Relaxed structures: LaInSi2

In LaInSi2, a fraction x of the Si atoms was replaced by Ge. Every composition used one cell of 8 atoms with 4 of these sites, and the atoms and the lattice relaxed.

LaInSi2 (P-3m1), relaxed in LDA (VASP):
{"group": "P-3m1", "cell": {"a": 4.259, "c": 11.42}, "sites": [["In", "2d", "1/3", "2/3", 0.41], ["La", "2c", 0, 0, 0.1747], ["Si", "2d", "1/3", "2/3", 0.0068], ["Si", "2d", "1/3", "2/3", 0.6621]]}

LaInSi2 (P-3m1), relaxed in HSE12 (our DFT code):
{"group": "P-3m1", "cell": {"a": 4.295, "c": 11.759}, "sites": [["In", "2d", "1/3", "2/3", 0.4106], ["La", "2c", 0, 0, 0.1725], ["Si", "2d", "1/3", "2/3", 0.0066], ["Si", "2d", "1/3", "2/3", 0.6594]]}

La2In2Si3Ge (P3m1), relaxed in PBEsol (our DFT code):
{"group": "P3m1", "cell": {"a": 4.346, "c": 11.401}, "sites": [["Ge", "1b", "1/3", "2/3", 0.0096], ["In", "1b", "1/3", "2/3", 0.4092], ["In", "1c", "2/3", "1/3", 0.5908], ["La", "1a", 0, 0, 0.177], ["La", "1a", 0, 0, 0.8232], ["Si", "1b", "1/3", "2/3", 0.6607], ["Si", "1c", "2/3", "1/3", 0.3392], ["Si", "1c", "2/3", "1/3", 0.9904]]}

LaInSiGe (P3m1), relaxed in PBEsol (our DFT code):
{"group": "P3m1", "cell": {"a": 4.356, "c": 11.484}, "sites": [["Ge", "1b", "1/3", "2/3", 0.0083], ["Ge", "1c", "2/3", "1/3", 0.3351], ["In", "1b", "1/3", "2/3", 0.4143], ["In", "1c", "2/3", "1/3", 0.5934], ["La", "1a", 0, 0, 0.1737], ["La", "1a", 0, 0, 0.8235], ["Si", "1b", "1/3", "2/3", 0.6625], ["Si", "1c", "2/3", "1/3", 0.9891]]}

LaInSiGe (P3m1), relaxed in LDA (VASP):
{"group": "P3m1", "cell": {"a": 4.323, "c": 11.39}, "sites": [["Ge", "1b", "1/3", "2/3", 0.0087], ["Ge", "1c", "2/3", "1/3", 0.3354], ["In", "1b", "1/3", "2/3", 0.4138], ["In", "1c", "2/3", "1/3", 0.5935], ["La", "1a", 0, 0, 0.1743], ["La", "1a", 0, 0, 0.8231], ["Si", "1b", "1/3", "2/3", 0.6621], ["Si", "1c", "2/3", "1/3", 0.989]]}

LaInSiGe (P3m1), relaxed in r2SCAN+SOC (our DFT code):
{"group": "P3m1", "cell": {"a": 4.383, "c": 11.751}, "sites": [["Ge", "1b", "1/3", "2/3", 0.0085], ["Ge", "1c", "2/3", "1/3", 0.3393], ["In", "1b", "1/3", "2/3", 0.4148], ["In", "1c", "2/3", "1/3", 0.592], ["La", "1a", 0, 0, 0.1732], ["La", "1a", 0, 0, 0.8248], ["Si", "1b", "1/3", "2/3", 0.6579], ["Si", "1c", "2/3", "1/3", 0.9896]]}

LaInSiGe (P3m1), relaxed in HSE12 (our DFT code):
{"group": "P3m1", "cell": {"a": 4.369, "c": 11.719}, "sites": [["Ge", "1b", "1/3", "2/3", 0.0081], ["Ge", "1c", "2/3", "1/3", 0.3388], ["In", "1b", "1/3", "2/3", 0.4143], ["In", "1c", "2/3", "1/3", 0.5926], ["La", "1a", 0, 0, 0.1724], ["La", "1a", 0, 0, 0.8252], ["Si", "1b", "1/3", "2/3", 0.6591], ["Si", "1c", "2/3", "1/3", 0.9896]]}

LaInSiGe (P3m1), relaxed in HSE06 (our DFT code):
{"group": "P3m1", "cell": {"a": 4.377, "c": 11.713}, "sites": [["Ge", "1b", "1/3", "2/3", 0.0082], ["Ge", "1c", "2/3", "1/3", 0.3379], ["In", "1b", "1/3", "2/3", 0.4143], ["In", "1c", "2/3", "1/3", 0.5928], ["La", "1a", 0, 0, 0.1725], ["La", "1a", 0, 0, 0.8251], ["Si", "1b", "1/3", "2/3", 0.6599], ["Si", "1c", "2/3", "1/3", 0.9894]]}

La2In2SiGe3 (P3m1), relaxed in PBEsol (our DFT code):
{"group": "P3m1", "cell": {"a": 4.366, "c": 11.572}, "sites": [["Ge", "1a", 0, 0, 0.3332], ["Ge", "1c", "2/3", "1/3", 0.0096], ["Ge", "1c", "2/3", "1/3", 0.6667], ["In", "1a", 0, 0, 0.588], ["In", "1c", "2/3", "1/3", 0.412], ["La", "1b", "1/3", "2/3", 0.1732], ["La", "1b", "1/3", "2/3", 0.8269], ["Si", "1a", 0, 0, 0.9903]]}

LaInGe2 (P-3m1), relaxed in PBEsol (our DFT code):
{"group": "P-3m1", "cell": {"a": 4.436, "c": 11.414}, "sites": [["Ge", "2d", "1/3", "2/3", 0.0141], ["Ge", "2d", "1/3", "2/3", 0.665], ["In", "2d", "1/3", "2/3", 0.4105], ["La", "2c", 0, 0, 0.1769]]}

LaInGe2 (P-3m1), relaxed in HSE06 (our DFT code):
{"group": "P-3m1", "cell": {"a": 4.459, "c": 11.645}, "sites": [["Ge", "2d", "1/3", "2/3", 0.0127], ["Ge", "2d", "1/3", "2/3", 0.6616], ["In", "2d", "1/3", "2/3", 0.4113], ["La", "2c", 0, 0, 0.1756]]}

LaInGe2 (P-3m1), relaxed in LDA (CP2K):
{"group": "P-3m1", "cell": {"a": 4.408, "c": 11.346}, "sites": [["Ge", "2d", "1/3", "2/3", 0.0137], ["Ge", "2d", "1/3", "2/3", 0.6629], ["In", "2d", "1/3", "2/3", 0.4104], ["La", "2c", 0, 0, 0.1776]]}
